Relaxed structures: TiSi2

The amount of Mg in TiSi2 was varied, by putting it in place of one Ti atom in cells of 48, 24 and 12 atoms. In each cell the atoms and the lattice relaxed.

TiSi2 (Fddd), relaxed in HSE03:
{"group": "Fddd", "origin": 2, "cell": {"a": 4.778, "b": 8.233, "c": 8.485}, "sites": [["Si", "16f", 0.125, 0.2889, 0.125], ["Ti", "8b", 0.125, 0.125, 0.625]]}

Mg substituting for Ti in TiSi2 (Fddd), 6.25% Mg, relaxed in r2SCAN:
{"group": "F222", "cell": {"a": 9.558, "b": 16.526, "c": 17.123}, "sites": [["Mg", "4a", 0, 0, 0], ["Si", "8f", 0, 0.1693, 0.5], ["Si", "8f", 0, 0.1754, 0], ["Si", "8i", 0.25, 0.1683, 0.25], ["Si", "8i", 0.25, 0.1683, 0.75], ["Si", "16k", 0.0002, 0.0805, 0.2512], ["Si", "16k", 0.1246, 0.2061, 0.6248], ["Si", "16k", 0.1249, 0.0428, 0.6252], ["Si", "16k", 0.1256, 0.2056, 0.1248], ["Si", "16k", 0.1261, 0.0475, 0.1292], ["Si", "16k", 0.2418, 0.0847, 0.5018], ["Ti", "4b", 0, 0, 0.5], ["Ti", "8h", 0.25, 0.25, 0], ["Ti", "8i", 0.25, 0.0009, 0.75], ["Ti", "8j", 0.0005, 0.25, 0.25], ["Ti", "16k", 0.1243, 0.1256, 0.8744], ["Ti", "16k", 0.1266, 0.1243, 0.3755]]}

Mg substituting for Ti in TiSi2 (Fddd), 6.25% Mg, relaxed in PBEsol:
{"group": "F222", "cell": {"a": 9.521, "b": 16.422, "c": 17.077}, "sites": [["Mg", "4a", 0, 0, 0], ["Si", "8f", 0, 0.1687, 0.5], ["Si", "8f", 0, 0.1746, 0], ["Si", "8i", 0.25, 0.1677, 0.75], ["Si", "8i", 0.25, 0.1678, 0.25], ["Si", "16k", 0.0001, 0.0812, 0.2512], ["Si", "16k", 0.1247, 0.2067, 0.6248], ["Si", "16k", 0.1251, 0.0423, 0.6252], ["Si", "16k", 0.1256, 0.2063, 0.1248], ["Si", "16k", 0.1263, 0.0467, 0.1291], ["Si", "16k", 0.2423, 0.0852, 0.5015], ["Ti", "4b", 0, 0, 0.5], ["Ti", "8h", 0.25, 0.25, 0.5], ["Ti", "8i", 0.25, 0.001, 0.75], ["Ti", "8j", 0.0005, 0.25, 0.25], ["Ti", "16k", 0.1244, 0.1254, 0.8745], ["Ti", "16k", 0.1266, 0.1244, 0.3755]]}

Mg substituting for Ti in TiSi2 (Fddd), 6.25% Mg, relaxed in HSE06:
{"group": "F222", "cell": {"a": 9.534, "b": 16.519, "c": 17.048}, "sites": [["Mg", "4c", 0.25, 0.25, 0.25], ["Si", "8f", 0, 0.0822, 0.5], ["Si", "8f", 0, 0.0824, 0], ["Si", "8i", 0.25, 0.0754, 0.25], ["Si", "8i", 0.25, 0.0807, 0.75], ["Si", "16k", 0.0079, 0.1646, 0.7519], ["Si", "16k", 0.1244, 0.0436, 0.3748], ["Si", "16k", 0.1245, 0.2025, 0.3797], ["Si", "16k", 0.1248, 0.2078, 0.8752], ["Si", "16k", 0.1254, 0.0433, 0.8747], ["Si", "16k", 0.25, 0.169, 0.5016], ["Ti", "4d", 0.25, 0.25, 0.75], ["Ti", "8e", 0.2495, 0, 0.5], ["Ti", "8f", 0, 0.249, 0], ["Ti", "8g", 0, 0, 0.25], ["Ti", "16k", 0.123, 0.1259, 0.6258], ["Ti", "16k", 0.1259, 0.1243, 0.1243]]}

Mg substituting for Ti in TiSi2 (Fddd), 6.25% Mg, relaxed in HSE03:
{"group": "F222", "cell": {"a": 9.543, "b": 16.531, "c": 17.066}, "sites": [["Mg", "4c", 0.25, 0.25, 0.25], ["Si", "8f", 0, 0.0821, 0.5], ["Si", "8f", 0, 0.0823, 0], ["Si", "8i", 0.25, 0.0754, 0.25], ["Si", "8i", 0.25, 0.0808, 0.75], ["Si", "16k", 0.0078, 0.1648, 0.7518], ["Si", "16k", 0.1243, 0.2026, 0.3795], ["Si", "16k", 0.1244, 0.0437, 0.3748], ["Si", "16k", 0.1249, 0.2077, 0.8752], ["Si", "16k", 0.1254, 0.0434, 0.8748], ["Si", "16k", 0.2499, 0.169, 0.5015], ["Ti", "4d", 0.25, 0.25, 0.75], ["Ti", "8e", 0.2495, 0, 0.5], ["Ti", "8f", 0, 0.2491, 0], ["Ti", "8g", 0, 0, 0.25], ["Ti", "16k", 0.1231, 0.1258, 0.6257], ["Ti", "16k", 0.1258, 0.1244, 0.1243]]}

Mg substituting for Ti in TiSi2 (Fddd), 12.5% Mg, relaxed in r2SCAN:
{"group": "I222", "cell": {"a": 8.29, "b": 8.608, "c": 9.564}, "sites": [["Mg", "2c", 0, 0, 0.5], ["Si", "4e", 0.157, 0.5, 0.5], ["Si", "4f", 0.1511, 0.5, 0], ["Si", "8k", 0.0882, 0.251, 0.1245], ["Si", "8k", 0.0945, 0.257, 0.628], ["Si", "8k", 0.1709, 0.0022, 0.24], ["Ti", "2a", 0, 0, 0], ["Ti", "4j", 0, 0.5, 0.2497], ["Ti", "8k", 0.2496, 0.2492, 0.3735]]}

Mg substituting for Ti in TiSi2 (Fddd), 12.5% Mg, relaxed in PBEsol:
{"group": "I222", "cell": {"a": 8.233, "b": 8.586, "c": 9.528}, "sites": [["Mg", "2c", 0, 0, 0.5], ["Si", "4e", 0.1585, 0.5, 0.5], ["Si", "4f", 0.1527, 0.5, 0], ["Si", "8k", 0.0869, 0.2509, 0.1248], ["Si", "8k", 0.0927, 0.2568, 0.628], ["Si", "8k", 0.1713, 0.0016, 0.2408], ["Ti", "2a", 0, 0, 0], ["Ti", "4j", 0, 0.5, 0.2495], ["Ti", "8k", 0.2495, 0.2494, 0.3735]]}

Mg substituting for Ti in TiSi2 (Fddd), 12.5% Mg, relaxed in HSE06:
{"group": "I222", "cell": {"a": 8.286, "b": 8.569, "c": 9.542}, "sites": [["Mg", "2c", 0, 0, 0.5], ["Si", "4e", 0.157, 0.5, 0.5], ["Si", "4f", 0.1521, 0.5, 0], ["Si", "8k", 0.0872, 0.2511, 0.1245], ["Si", "8k", 0.0934, 0.2572, 0.628], ["Si", "8k", 0.172, 0.0022, 0.2404], ["Ti", "2a", 0, 0, 0], ["Ti", "4j", 0, 0.5, 0.2497], ["Ti", "8k", 0.2499, 0.2493, 0.3731]]}

Mg substituting for Ti in TiSi2 (Fddd), 12.5% Mg, relaxed in HSE03:
{"group": "I222", "cell": {"a": 8.291, "b": 8.579, "c": 9.551}, "sites": [["Mg", "2c", 0, 0, 0.5], ["Si", "4e", 0.1572, 0.5, 0.5], ["Si", "4f", 0.1521, 0.5, 0], ["Si", "8k", 0.0873, 0.251, 0.1246], ["Si", "8k", 0.0935, 0.2571, 0.628], ["Si", "8k", 0.1717, 0.0021, 0.2405], ["Ti", "2a", 0, 0, 0], ["Ti", "4j", 0, 0.5, 0.2497], ["Ti", "8k", 0.2498, 0.2493, 0.3732]]}

Mg substituting for Ti in TiSi2 (Fddd), 25% Mg, relaxed in r2SCAN:
{"group": "C222", "cell": {"a": 8.362, "b": 8.705, "c": 4.777}, "sites": [["Mg", "2b", 0, 0.5, 0], ["Si", "4e", 0.149, 0, 0], ["Si", "4f", 0.1824, 0.5, 0.5], ["Si", "8l", 0.0933, 0.2418, 0.7462], ["Ti", "2d", 0, 0, 0.5], ["Ti", "4k", 0.25, 0.25, 0.2542]]}

Mg substituting for Ti in TiSi2 (Fddd), 25% Mg, relaxed in PBEsol:
{"group": "C222", "cell": {"a": 8.293, "b": 8.69, "c": 4.759}, "sites": [["Mg", "2b", 0, 0.5, 0], ["Si", "4e", 0.1505, 0, 0], ["Si", "4f", 0.1812, 0.5, 0.5], ["Si", "8l", 0.0917, 0.2419, 0.7461], ["Ti", "2d", 0, 0, 0.5], ["Ti", "4k", 0.25, 0.25, 0.2547]]}

Mg substituting for Ti in TiSi2 (Fddd), 25% Mg, relaxed in HSE06:
{"group": "C222", "cell": {"a": 8.346, "b": 8.671, "c": 4.767}, "sites": [["Mg", "2b", 0, 0.5, 0], ["Si", "4e", 0.1499, 0, 0], ["Si", "4f", 0.1826, 0.5, 0.5], ["Si", "8l", 0.092, 0.2413, 0.7468], ["Ti", "2d", 0, 0, 0.5], ["Ti", "4k", 0.25, 0.25, 0.2556]]}

Mg substituting for Ti in TiSi2 (Fddd), 25% Mg, relaxed in HSE03:
{"group": "C222", "cell": {"a": 8.352, "b": 8.683, "c": 4.771}, "sites": [["Mg", "2b", 0, 0.5, 0], ["Si", "4e", 0.1498, 0, 0], ["Si", "4f", 0.1822, 0.5, 0.5], ["Si", "8l", 0.0922, 0.2415, 0.7466], ["Ti", "2d", 0, 0, 0.5], ["Ti", "4k", 0.25, 0.25, 0.2553]]}
